Relaxed structures: AuSe

Films of AuSe with (010) faces were cut to different thicknesses. Each has the bulk's composition, and bare surfaces. The in-plane lattice was held at the bulk's, and all atoms relaxed.

The (010) surface of AuSe (C2/m), 3.7 Å film, relaxed in PBEsol (Quantum ESPRESSO):
8
Lattice="6.471 -0.0472 0 -2.5875 7.3037 0 0 0 14.8722" pbc="T T F"
Au 3.235 -0.024 5.923
Se 0.811 2.305 7.278
Au -1.294 3.652 7.348
Se 3.072 4.952 7.278
Au 0 0 7.524
Se 4.366 1.3 7.594
Se -0.483 5.957 7.594
Au 1.942 3.628 8.949

The (010) surface of AuSe (C2/m), 7.5 Å film, relaxed in PBEsol (Quantum ESPRESSO):
16
Lattice="6.471 -0.0472 0 -2.5875 7.3037 0 0 0 18.6167" pbc="T T F"
Au 3.235 -0.024 6.648
Se 1.05 2.704 6.61
Au -1.294 3.652 6.611
Se 2.833 4.553 6.61
Au 0 0 8.056
Se 4.534 1.398 8.146
Se -0.65 5.859 8.146
Au 1.942 3.628 8.793
Au 3.235 -0.024 9.823
Se 0.644 2.207 10.471
Se 3.24 5.05 10.471
Au -1.294 3.652 10.56
Au 0 0 12.006
Se 4.127 0.901 12.007
Au 1.942 3.628 11.969
Se -0.244 6.355 12.007
